Crystal record: CaGe6N8 (Imm2)

CaGe6N8 was modelled from SrSi6N8 (Imm2) by replacing Si by Ge, then replacing Sr by Ca.

Method
We optimised the atoms and lattice with plane-wave r2SCAN in VASP, keeping the symmetry. We then ran the hybrid HSE06@PBE (GPAW) on the result. For comparison we relaxed it with PBEsol (VASP) and the machine-learned potential PET-MAD-S 1.6.

Computing times, on virtual CPUs of a shared server
Method | k-points | One run
r2SCAN (VASP) | 6×6×6 | not given
r2SCAN (GPAW) | 6×6×6 | 11 min on 8 CPUs
PBEsol (VASP) | 6×6×6 | not given
GLLB-SC (GPAW) | 6×6×6 | 14 min on 2 CPUs
HSE06@PBE (GPAW) | 3×3×3 | 3.8 min on 4 CPUs
PET-MAD-S 1.6 | n/a | under 1 s on 1 CPU
One run is the wall time to compute the 15-atom cell from scratch, at fixed geometry with those k-points, plus any analysis of its bands, orbitals and charges, which differs between methods.

A machine-learned potential finds that this structure, once disturbed, distorts and gains at least 5 meV per atom. The HSE06@PBE k-mesh misses a band edge, which was reached by a step of 0.14 eV along the r2SCAN bands.

Structure
{"space_group": "Imm2 (No. 44)", "abc_angstrom": [8.307, 9.67, 5.09], "angles": [90, 90, 90], "sites": [["N", "4c", 0.2973, 0, 0.7505], ["N", "8e", 0.1853, 0.1914, 0.2064], ["N", "4d", 0, 0.1916, 0.704], ["Ge", "8e", 0.2953, 0.3397, 0.349], ["Ge", "4d", 0, 0.1247, 0.3623], ["Ca", "2b", 0.5, 0, 0.4197]]}

Stability
At 0 K, PET-MAD-S 1.6 finds no imaginary vibration at the zone centre.

Properties
Property | r2SCAN | HSE06@PBE | PBEsol | PET-MAD-S 1.6
Band gap (eV) | 3.43 | 4.25 | 2.92 | n/a
Formation energy (eV/atom) | −0.323 | n/a | −0.314 | −0.321
Volume per atom (Å³) | 13.63 | n/a | 13.59 | 13.70
Bulk modulus (GPa) | n/a | n/a | n/a | 89
Harmonic-mean hole mass (m_e) | 1.51 | n/a | 1.48 | n/a

In r2SCAN the gap is indirect; the valence edge is mainly N p. In GPAW, r2SCAN gives a formation energy of −0.270 eV/atom.